Magnetic moments of CaVF5 (C2/c)

The starting structure is Materials Project mp-1401720.

VASP relaxed the atoms and the lattice in PBE+U, with PBE PAW potentials (F, Ca_pv, V_pv), a 520 eV cutoff, Gaussian smearing of 0.05 eV, U = 3.25 eV on V d and 5×3×2 k-points along the computed cell's own vectors. r2SCAN was run once at that geometry, with no U, from the same starting spins. The spins are collinear and spin–orbit coupling is left out, so no moment has an orbital part. An atom's moment is the part within a sphere round it, so the atoms' moments needn't add up to the cell's. In a test, such moments on V to Ni lay typically 0.2 to 0.4 μB from measured ordered moments. In a test, a search of spin orders like the one below ended with antiparallel spins for three in four known antiferromagnets, and with parallel ones for seven in eight ferromagnets.

Computing times, on virtual CPUs of a shared Intel Xeon server
Method | k-points | Work | Runs | Total CPU time
PBE+U (VASP) | 5×3×2 | 1 cell of 28 atoms, relaxed | 8 | 12 h
r2SCAN (VASP) | 5×3×2 | 1 cell of 28 atoms, fixed geometry | 1 | 7.2 h
A total includes any relaxation, mostly from another method's geometry, and further runs for band edges, spin states, other properties or references, whose cells and meshes can differ.

The PBE+U formation energy is against the pure elements, each relaxed by the same method but with no U on V. It includes the fitted corrections of Wang et al. (2021) that the Materials Project uses: −0.462 eV for each F and −1.700 eV for each V. In a test on known compounds, such values lay typically 0.05 eV per atom from measured enthalpies, and over 0.18 in one case of ten. It doesn't show whether the crystal is stable against other compounds.

The crystal is monoclinic (C2/c). Its 28-atom cell in JSON:
{"lattice_angstrom": [[-4.5784, 3.2871, 0.0061], [3.3205, 0.0, -7.0612], [-4.5784, -9.8613, 0.0061]], "species": ["F", "F", "F", "F", "F", "F", "F", "F", "F", "F", "F", "F", "F", "F", "F", "F", "F", "F", "F", "F", "Ca", "Ca", "Ca", "Ca", "V", "V", "V", "V"], "fractional": [[0.0441, 0.25, 0.9559], [0.4559, 0.75, 0.5441], [0.6427, 0.3806, 0.8933], [0.8387, 0.1194, 0.6253], [0.3358, 0.0322, 0.643], [0.3677, 0.4678, 0.6536], [0.1642, 0.9678, 0.857], [0.1323, 0.5322, 0.8464], [0.6613, 0.8806, 0.8747], [0.8573, 0.6194, 0.6067], [0.5441, 0.25, 0.4559], [0.9559, 0.75, 0.0441], [0.1427, 0.3806, 0.3933], [0.3387, 0.1194, 0.1253], [0.8358, 0.0322, 0.143], [0.8677, 0.4678, 0.1536], [0.6642, 0.9678, 0.357], [0.6323, 0.5322, 0.3464], [0.1613, 0.8806, 0.3747], [0.3573, 0.6194, 0.1067], [0.2722, 0.75, 0.7278], [0.2278, 0.25, 0.7722], [0.7722, 0.75, 0.2278], [0.7278, 0.25, 0.2722], [0.0, 0.0, 0.0], [0.0, 0.5, 0.0], [0.5, 0.0, 0.5], [0.5, 0.5, 0.5]]}

Spin moments in μB, in the same order of atoms:
PBE+U: 0.00 0.00 0.00 0.00 0.00 0.00 0.00 0.00 0.00 0.00 0.00 0.00 0.00 0.00 0.00 0.00 0.00 0.00 0.00 0.00 0.00 0.00 0.00 0.00 1.90 −1.90 −1.90 1.90
r2SCAN: 0.00 0.00 0.00 0.00 0.00 0.00 0.00 0.00 0.00 0.00 0.00 0.00 0.00 0.00 0.00 0.00 0.00 0.00 0.00 0.00 0.00 0.00 0.00 0.00 1.86 −1.86 −1.86 1.86

Property | Method and value
Net spin moment of the 28-atom cell | PBE+U gives 0.00 μB, r2SCAN gives 0.00 μB
Formation energy | PBE+U gives −3.689 eV/atom
Volume | PBE+U gives 15.17 Å³ per atom

In PBE+U the state given has antiparallel spins that cancel, and a gap at the computed k-points. Its spins started with sizes of 3 μB on V. The cell was doubled to hold this order. The crystal was first relaxed from a start with parallel spins, and two other patterns of signs were then tried at that geometry. The lower lay 2 meV per atom of V below the first state, so it was relaxed in its turn and is the one given. The first had parallel spins, with a net moment of 8.00 μB for this cell. So small a difference leaves the true order open. The relaxation kept the symmetry of the atoms and their starting spins. Any distortions of under 0.02 Å were then averaged out.